Relaxed structures: Y2ScInN4

Biaxial strain was applied to Y2ScInN4 in the (11-20) plane. Positive strain is tensile. The atoms and the rest of the lattice relaxed, so that the only stress is the imposed one.

Y2ScInN4 (R3m), -0.5% biaxial strain in the (11-20) plane, relaxed in PBE (VASP):
{"group": "Cm", "cell": {"a": 5.837, "b": 3.397, "c": 10.987, "beta": 100.2}, "sites": [["In", "2a", 0.2476, 0.5, 0.2443], ["N", "2a", 0.1213, 0, 0.3669], ["N", "2a", 0.1303, 0.5, 0.8871], ["N", "2a", 0.3728, 0, 0.1169], ["N", "2a", 0.3749, 0.5, 0.6244], ["Sc", "2a", 0.0022, 0, 0.0077], ["Y", "2a", 0.2531, 0, 0.7584], ["Y", "2a", 0.4977, 0, 0.4941]]}

Y2ScInN4 (R3m), +0.5% biaxial strain in the (11-20) plane, relaxed in PBE (VASP):
{"group": "Cm", "cell": {"a": 5.896, "b": 3.377, "c": 11.098, "beta": 100.2}, "sites": [["In", "2a", 0.2512, 0, 0.7555], ["N", "2a", 0.1253, 0, 0.3756], ["N", "2a", 0.1283, 0.5, 0.8832], ["N", "2a", 0.3724, 0, 0.1132], ["N", "2a", 0.3766, 0.5, 0.6328], ["Sc", "2a", 0.497, 0.5, 0.9925], ["Y", "2a", 0.0016, 0.5, 0.5056], ["Y", "2a", 0.2476, 0.5, 0.2417]]}

Y2ScInN4 (R3m), +1% biaxial strain in the (11-20) plane, relaxed in PBE (VASP):
{"group": "Cm", "cell": {"a": 5.925, "b": 3.368, "c": 11.153, "beta": 100.2}, "sites": [["In", "2a", 0.2495, 0.5, 0.2446], ["N", "2a", 0.1244, 0, 0.3673], ["N", "2a", 0.126, 0.5, 0.8866], ["N", "2a", 0.3711, 0, 0.1167], ["N", "2a", 0.3744, 0.5, 0.6244], ["Sc", "2a", 0.0038, 0, 0.0074], ["Y", "2a", 0.2521, 0, 0.7583], ["Y", "2a", 0.4986, 0, 0.4945]]}

Y2ScInN4 (R3m), +1% biaxial strain in the (11-20) plane, other dimensions held, relaxed in PBE (VASP):
{"group": "Cm", "cell": {"a": 5.925, "b": 3.387, "c": 11.153, "beta": 100.2}, "sites": [["In", "2a", 0.2509, 0, 0.7553], ["N", "2a", 0.1254, 0, 0.3756], ["N", "2a", 0.1286, 0.5, 0.8833], ["N", "2a", 0.373, 0, 0.1135], ["N", "2a", 0.3762, 0.5, 0.6327], ["Sc", "2a", 0.4966, 0.5, 0.9925], ["Y", "2a", 0.0015, 0.5, 0.5054], ["Y", "2a", 0.2477, 0.5, 0.2417]]}
